Relaxed structures: C10HgMn2O10

Biaxial strain was applied to C10HgMn2O10 in the (010) plane. Positive strain is tensile. The atoms and the rest of the lattice relaxed, so that the only stress is the imposed one.

C10HgMn2O10 (P-1), +1.5% biaxial strain in the (010) plane, relaxed in r2SCAN+rVV10:
{"group": "P-1", "cell": {"a": 6.08, "b": 6.18, "c": 9.384, "alpha": 90.83, "beta": 96.37, "gamma": 99.24}, "sites": [["C", "2i", 0.0995, 0.2731, 0.7394], ["C", "2i", 0.1133, 0.1192, 0.3214], ["C", "2i", 0.2297, 0.6359, 0.135], ["C", "2i", 0.317, 0.7809, 0.4088], ["C", "2i", 0.4389, 0.0298, 0.1891], ["Hg", "1a", 0, 0, 0], ["Mn", "2i", 0.1849, 0.8691, 0.2439], ["O", "2i", 0.0693, 0.2747, 0.3715], ["O", "2i", 0.2573, 0.4877, 0.0682], ["O", "2i", 0.2772, 0.3614, 0.729], ["O", "2i", 0.4002, 0.8714, 0.8452], ["O", "2i", 0.4046, 0.7274, 0.5139]]}

C10HgMn2O10 (P-1), +1.5% biaxial strain in the (010) plane, relaxed in rVV10:
{"group": "P-1", "cell": {"a": 6.132, "b": 6.243, "c": 9.541, "alpha": 91.0, "beta": 95.95, "gamma": 99.9}, "sites": [["C", "2i", 0.0998, 0.2808, 0.7387], ["C", "2i", 0.1133, 0.1149, 0.3242], ["C", "2i", 0.2337, 0.6348, 0.1343], ["C", "2i", 0.3177, 0.7772, 0.4083], ["C", "2i", 0.4427, 0.0324, 0.1911], ["Hg", "1a", 0, 0, 0], ["Mn", "2i", 0.1864, 0.8665, 0.2445], ["O", "2i", 0.0687, 0.2684, 0.3757], ["O", "2i", 0.2633, 0.4883, 0.0673], ["O", "2i", 0.2774, 0.3716, 0.7277], ["O", "2i", 0.3956, 0.8661, 0.842], ["O", "2i", 0.4041, 0.7235, 0.5121]]}

C10HgMn2O10 (P-1), +3% biaxial strain in the (010) plane, relaxed in r2SCAN+rVV10:
{"group": "P-1", "cell": {"a": 6.047, "b": 6.271, "c": 9.522, "alpha": 90.82, "beta": 96.46, "gamma": 100.6}, "sites": [["C", "2i", 0.1058, 0.2726, 0.7424], ["C", "2i", 0.1144, 0.1182, 0.3181], ["C", "2i", 0.2252, 0.6406, 0.135], ["C", "2i", 0.3128, 0.7853, 0.4047], ["C", "2i", 0.4406, 0.0329, 0.188], ["Hg", "1a", 0, 0, 0], ["Mn", "2i", 0.1825, 0.8714, 0.2415], ["O", "2i", 0.073, 0.2717, 0.3675], ["O", "2i", 0.2521, 0.494, 0.07], ["O", "2i", 0.2854, 0.3627, 0.7317], ["O", "2i", 0.3962, 0.8676, 0.8458], ["O", "2i", 0.3986, 0.7326, 0.5086]]}

C10HgMn2O10 (P-1), +3% biaxial strain in the (010) plane, relaxed in rVV10:
{"group": "P-1", "cell": {"a": 6.093, "b": 6.337, "c": 9.681, "alpha": 91.0, "beta": 95.98, "gamma": 101.55}, "sites": [["C", "2i", 0.1072, 0.2814, 0.7415], ["C", "2i", 0.1141, 0.1134, 0.3212], ["C", "2i", 0.2288, 0.6398, 0.1342], ["C", "2i", 0.3131, 0.7814, 0.4039], ["C", "2i", 0.4448, 0.0364, 0.19], ["Hg", "1a", 0, 0, 0], ["Mn", "2i", 0.1836, 0.8687, 0.2421], ["O", "2i", 0.0722, 0.2645, 0.3723], ["O", "2i", 0.2578, 0.4952, 0.0689], ["O", "2i", 0.2872, 0.3747, 0.73], ["O", "2i", 0.3905, 0.8611, 0.8425], ["O", "2i", 0.3977, 0.7284, 0.5064]]}

C10HgMn2O10 (P-1), +4.5% biaxial strain in the (010) plane, relaxed in r2SCAN+rVV10:
{"group": "P-1", "cell": {"a": 6.017, "b": 6.36, "c": 9.658, "alpha": 90.77, "beta": 96.28, "gamma": 102.52}, "sites": [["C", "2i", 0.1144, 0.2713, 0.7453], ["C", "2i", 0.1165, 0.1191, 0.3147], ["C", "2i", 0.2193, 0.6463, 0.1351], ["C", "2i", 0.3062, 0.7913, 0.4003], ["C", "2i", 0.4429, 0.038, 0.1863], ["Hg", "1a", 0, 0, 0], ["Mn", "2i", 0.1792, 0.875, 0.239], ["O", "2i", 0.0792, 0.2709, 0.3637], ["O", "2i", 0.2457, 0.5013, 0.0721], ["O", "2i", 0.297, 0.3633, 0.7342], ["O", "2i", 0.3891, 0.7393, 0.5031], ["O", "2i", 0.3903, 0.8616, 0.847]]}

C10HgMn2O10 (P-1), +4.5% biaxial strain in the (010) plane, relaxed in rVV10:
{"group": "P-1", "cell": {"a": 6.059, "b": 6.432, "c": 9.821, "alpha": 90.98, "beta": 95.42, "gamma": 104.33}, "sites": [["C", "2i", 0.1175, 0.1169, 0.318], ["C", "2i", 0.1203, 0.2796, 0.7435], ["C", "2i", 0.2195, 0.6469, 0.1345], ["C", "2i", 0.3027, 0.7893, 0.3996], ["C", "2i", 0.449, 0.0446, 0.1887], ["Hg", "1a", 0, 0, 0], ["Mn", "2i", 0.1786, 0.874, 0.2399], ["O", "2i", 0.0816, 0.2669, 0.3688], ["O", "2i", 0.2476, 0.504, 0.0713], ["O", "2i", 0.3049, 0.3754, 0.7309], ["O", "2i", 0.3803, 0.851, 0.843], ["O", "2i", 0.3831, 0.7369, 0.5007]]}

C10HgMn2O10 (P-1), +4.5% biaxial strain in the (010) plane, other dimensions held, relaxed in r2SCAN+rVV10:
{"group": "P-1", "cell": {"a": 6.123, "b": 6.366, "c": 9.663, "alpha": 90.87, "beta": 96.38, "gamma": 98.57}, "sites": [["C", "2i", 0.0985, 0.2635, 0.7439], ["C", "2i", 0.1114, 0.1186, 0.3122], ["C", "2i", 0.2271, 0.6432, 0.1354], ["C", "2i", 0.3128, 0.7902, 0.4011], ["C", "2i", 0.4345, 0.0262, 0.1856], ["Hg", "1a", 0, 0, 0], ["Mn", "2i", 0.1827, 0.8731, 0.2391], ["O", "2i", 0.0688, 0.2715, 0.3593], ["O", "2i", 0.2533, 0.4969, 0.0721], ["O", "2i", 0.2734, 0.3498, 0.733], ["O", "2i", 0.398, 0.7403, 0.5045], ["O", "2i", 0.4063, 0.8788, 0.8475]]}

C10HgMn2O10 (P-1), +4.5% biaxial strain in the (010) plane, other dimensions held, relaxed in rVV10:
{"group": "P-1", "cell": {"a": 6.188, "b": 6.431, "c": 9.825, "alpha": 91.04, "beta": 96.02, "gamma": 99.0}, "sites": [["C", "2i", 0.0987, 0.2682, 0.7417], ["C", "2i", 0.1107, 0.1167, 0.3152], ["C", "2i", 0.2296, 0.6428, 0.136], ["C", "2i", 0.3126, 0.788, 0.4016], ["C", "2i", 0.4368, 0.029, 0.1884], ["Hg", "1a", 0, 0, 0], ["Mn", "2i", 0.1832, 0.872, 0.2405], ["O", "2i", 0.0679, 0.2682, 0.3635], ["O", "2i", 0.2573, 0.4976, 0.0727], ["O", "2i", 0.2729, 0.3561, 0.7298], ["O", "2i", 0.3968, 0.7376, 0.5038], ["O", "2i", 0.4036, 0.8741, 0.8434]]}
